Ca3Ru2 (P4132)

Ca3Ru2 was modelled from Mg3Ru2 (P4132) by replacing Mg by Ca.

How was it computed?
Structure relaxed by PBEsol in the program VASP. Relaxed separately: the machine-learned potential SevenNet-l3i5.

Computing times, on virtual CPUs of a shared server
Method | k-points | One run
PBEsol (VASP) | 5×5×5 | 2.6 min on 4 CPUs
MS2 (VASP) | 5×5×5 | 4.4 min on 12 CPUs
SevenNet-l3i5 | n/a | under 1 s on 1 CPU
One run is the wall time to compute the 20-atom cell from scratch, at fixed geometry with those k-points, plus any analysis of its bands, orbitals and charges, which differs between methods.

A machine-learned potential finds that this structure, once disturbed, distorts and gains at least 145 meV per atom. The density of states is a broadened average over interpolated bands, and can be 20% or more from the value at the Fermi level itself.

Where are the atoms?
The crystal is cubic (P4132). Its primitive cell in extended XYZ format, in Å:
20
Lattice="7.5239 0 0 0 7.5239 0 0 0 7.5239" pbc="T T T"
Ca 4.702 2.231 4.112
Ca 5.293 0.35 6.583
Ca 4.112 4.702 2.231
Ca 7.174 2.821 5.993
Ca 2.231 4.112 4.702
Ca 3.412 0.94 1.531
Ca 0.35 6.583 5.293
Ca 5.993 7.174 2.821
Ca 0.94 1.531 3.412
Ca 2.821 5.993 7.174
Ca 6.583 5.293 0.35
Ca 1.531 3.412 0.94
Ru 5.007 5.007 5.007
Ru 6.888 4.397 3.127
Ru 4.397 3.127 6.888
Ru 3.127 6.888 4.397
Ru 1.246 6.278 2.516
Ru 6.278 2.516 1.246
Ru 2.516 1.246 6.278
Ru 0.635 0.635 0.635

What is known of its stability?
At 0 K, SevenNet-l3i5 finds it unstable, with imaginary vibration at the zone centre (down to 57i cm⁻¹). In PBEsol it is unstable against its elements.

What does the calculation predict?
Method | Formation energy (eV/atom) | Volume per atom (Å³) | Density of states within 0.4 eV of E_F (states/eV per atom)
PBEsol | 0.302 | 21.30 | 0.94
SevenNet-l3i5 | 0.325 | 23.64 | n/a

It has no band gap in PBEsol, and the states at the Fermi level are mainly Ru d and Ca d.